Crystal record: NbSiC (P4/nmm)

This crystal was modelled from NbAlC (P4/nmm; itself made from NbCrN by substitution) by replacing Al by Si.

How was it computed?
We optimised the atoms and lattice with plane-wave r2SCAN, keeping the symmetry. For comparison we relaxed it with PBEsol.

Computing times, on virtual CPUs of a shared Intel Xeon (Granite Rapids) server
Method | k-points | One run
r2SCAN | 11×11×5 | 32 s on 1 CPU
PBEsol | 11×11×5 | 21 s on 1 CPU
r2SCAN+SOC | 11×11×5 | 4 min on 1 CPU
One run is the wall time to compute the 6-atom cell from scratch, at fixed geometry with those k-points, plus any analysis of its bands, orbitals and charges, which differs between methods.

The cell's proportions changed by 22% as it relaxed. The formation energy's elemental references include diamond-cubic C. The plasma energy is the unscreened one, from the bands' slopes on the Fermi surface, which was sampled on a fine grid of its own, and not on the k-mesh. It is not the plasmon's energy, which is shifted by transitions between bands. Among metals that have been measured, Drude fits to optical data mostly come within 10% of such values for simple and noble metals. They are up to about 40% lower for transition metals and their compounds, and lower still for strongly correlated ones. The mean over directions is a root mean square, and can be far from the value in any one direction: here the values in the basal plane and along c differ by a factor of up to 1.5. The product ρλ of resistivity and mean free path follows from the Fermi surface alone, which was sampled on a fine grid of its own, and not on the k-mesh. It assumes one mean free path λ for all electrons, and gives neither ρ nor λ by itself. The smaller it is, the less resistivity a thin film's or wire's surfaces add. As a guide to real films it is rough: among metals that have been measured, fits to resistivity against thickness match it for some, and are larger for most, at times tenfold. The mean over directions is a harmonic one, and can be far from the value in any one direction: here the values in the basal plane and along c differ by a factor of up to 2.2.

Where are the atoms?
The crystal is tetragonal, P4/nmm (No. 129, origin choice 1), with a = 3.258 Å, c = 6.722 Å. Its sites are C 2c (0, 1/2, 0.152); Si 2c (0, 1/2, 0.430); Nb 2c (1/2, 0, 0.168).

What does the calculation predict?
Property | r2SCAN | PBEsol
Formation energy (eV/atom) | −0.114 | −0.158
Volume per atom (Å³) | 11.89 | 11.73
Drude plasma energy (mean over directions), in eV | 8.35 | 8.19
Resistivity times mean free path, ρλ (mean over directions), in 10⁻¹⁶ Ω m² | 6.15 | 6.20

It has no band gap in r2SCAN, and the states at the Fermi level are mainly Nb d.

What is known of its stability?
At 0 K, PBEsol finds an imaginary vibration in a supercell of 108 atoms, which may only come from too few k-points.